Relaxed structures: HgSb2Se2Cl2

Biaxial strain was applied to HgSb2Se2Cl2 in the (001) plane. Positive strain is tensile. Indices refer to the conventional cell of the ordered crystal (C2/m). The atoms and the rest of the lattice relaxed, so that the only stress is the imposed one.

HgSb2Se2Cl2 (C2/m), relaxed in optB88-vdW (SIESTA):
{"group": "C2/m", "cell": {"a": 14.501, "b": 3.965, "c": 6.903, "beta": 105.4}, "sites": [["Cl", "4i", 0.0903, 0.5, 0.7214], ["Hg", "2a", 0, 0, 0], ["Sb", "4i", 0.1258, 0, 0.4474], ["Se", "4i", 0.2052, 0.5, 0.2512]]}

HgSb2Se2Cl2 (C2/m), +0.8% biaxial strain in the (001) plane, relaxed in r2SCAN (our DFT code):
{"group": "C2/m", "cell": {"a": 14.956, "b": 4.001, "c": 7.282, "beta": 107.05}, "sites": [["Cl", "4i", 0.1001, 0.5, 0.7107], ["Hg", "2a", 0, 0, 0], ["Sb", "4i", 0.1331, 0, 0.467], ["Se", "4i", 0.2007, 0.5, 0.2751]]}

HgSb2Se2Cl2 (C2/m), +0.8% biaxial strain in the (001) plane, relaxed in PBEsol (our DFT code):
{"group": "C2/m", "cell": {"a": 14.217, "b": 3.954, "c": 7.213, "beta": 108.14}, "sites": [["Cl", "4i", 0.0978, 0.5, 0.7169], ["Hg", "2a", 0, 0, 0], ["Sb", "4i", 0.1257, 0, 0.4615], ["Se", "4i", 0.1964, 0.5, 0.2706]]}

HgSb2Se2Cl2 (C2/m), +0.8% biaxial strain in the (001) plane, relaxed in optB88-vdW (SIESTA):
{"group": "C2/m", "cell": {"a": 14.623, "b": 3.997, "c": 6.827, "beta": 105.2}, "sites": [["Cl", "4i", 0.0907, 0.5, 0.7209], ["Hg", "2a", 0, 0, 0], ["Sb", "4i", 0.1273, 0, 0.4479], ["Se", "4i", 0.2053, 0.5, 0.249]]}

HgSb2Se2Cl2 (C2/m), +1.6% biaxial strain in the (001) plane, relaxed in r2SCAN (our DFT code):
{"group": "C2/m", "cell": {"a": 15.077, "b": 4.033, "c": 7.216, "beta": 106.92}, "sites": [["Cl", "4i", 0.1008, 0.5, 0.7099], ["Hg", "2a", 0, 0, 0], ["Sb", "4i", 0.1344, 0, 0.467], ["Se", "4i", 0.201, 0.5, 0.2734]]}

HgSb2Se2Cl2 (C2/m), +1.6% biaxial strain in the (001) plane, relaxed in PBEsol (our DFT code):
{"group": "C2/m", "cell": {"a": 14.33, "b": 3.986, "c": 7.153, "beta": 108.08}, "sites": [["Cl", "4i", 0.0987, 0.5, 0.7165], ["Hg", "2a", 0, 0, 0], ["Sb", "4i", 0.1271, 0, 0.4621], ["Se", "4i", 0.1964, 0.5, 0.2692]]}

HgSb2Se2Cl2 (C2/m), +1.6% biaxial strain in the (001) plane, relaxed in optB88-vdW (SIESTA):
{"group": "C2/m", "cell": {"a": 14.747, "b": 4.029, "c": 6.752, "beta": 104.9}, "sites": [["Cl", "4i", 0.0909, 0.5, 0.7201], ["Hg", "2a", 0, 0, 0], ["Sb", "4i", 0.1286, 0, 0.4481], ["Se", "4i", 0.2057, 0.5, 0.2471]]}

HgSb2Se2Cl2 (C2/m), +2.4% biaxial strain in the (001) plane, relaxed in r2SCAN (our DFT code):
{"group": "C2/m", "cell": {"a": 15.198, "b": 4.065, "c": 7.156, "beta": 106.74}, "sites": [["Cl", "4i", 0.1015, 0.5, 0.7089], ["Hg", "2a", 0, 0, 0], ["Sb", "4i", 0.1357, 0, 0.4671], ["Se", "4i", 0.2014, 0.5, 0.272]]}

HgSb2Se2Cl2 (C2/m), +2.4% biaxial strain in the (001) plane, relaxed in PBEsol (our DFT code):
{"group": "C2/m", "cell": {"a": 14.443, "b": 4.017, "c": 7.095, "beta": 107.99}, "sites": [["Cl", "4i", 0.0995, 0.5, 0.7159], ["Hg", "2a", 0, 0, 0], ["Sb", "4i", 0.1285, 0, 0.4627], ["Se", "4i", 0.1965, 0.5, 0.2678]]}

HgSb2Se2Cl2 (C2/m), +2.4% biaxial strain in the (001) plane, relaxed in optB88-vdW (SIESTA):
{"group": "C2/m", "cell": {"a": 14.875, "b": 4.06, "c": 6.647, "beta": 104.3}, "sites": [["Cl", "4i", 0.0906, 0.5, 0.7185], ["Hg", "2a", 0, 0, 0], ["Sb", "4i", 0.1304, 0, 0.4464], ["Se", "4i", 0.2072, 0.5, 0.2433]]}

HgSb2Se2Cl2 (C2/m), +2.4% biaxial strain in the (001) plane, other dimensions held, relaxed in r2SCAN (our DFT code):
{"group": "C2/m", "cell": {"a": 15.192, "b": 4.065, "c": 7.366, "beta": 107.59}, "sites": [["Cl", "4i", 0.1033, 0.5, 0.7069], ["Hg", "2a", 0, 0, 0], ["Sb", "4i", 0.1354, 0, 0.4707], ["Se", "4i", 0.1991, 0.5, 0.2781]]}

HgSb2Se2Cl2 (C2/m), +2.4% biaxial strain in the (001) plane, other dimensions held, relaxed in PBEsol (our DFT code):
{"group": "C2/m", "cell": {"a": 14.443, "b": 4.017, "c": 7.289, "beta": 108.57}, "sites": [["Cl", "4i", 0.1005, 0.5, 0.7128], ["Hg", "2a", 0, 0, 0], ["Sb", "4i", 0.1282, 0, 0.4654], ["Se", "4i", 0.195, 0.5, 0.2738]]}

HgSb2Se2Cl2 (C2/m), +2.4% biaxial strain in the (001) plane, other dimensions held, relaxed in optB88-vdW (SIESTA):
{"group": "C2/m", "cell": {"a": 14.85, "b": 4.06, "c": 6.917, "beta": 105.85}, "sites": [["Cl", "4i", 0.0929, 0.5, 0.718], ["Hg", "2a", 0, 0, 0], ["Sb", "4i", 0.129, 0, 0.454], ["Se", "4i", 0.2028, 0.5, 0.2533]]}
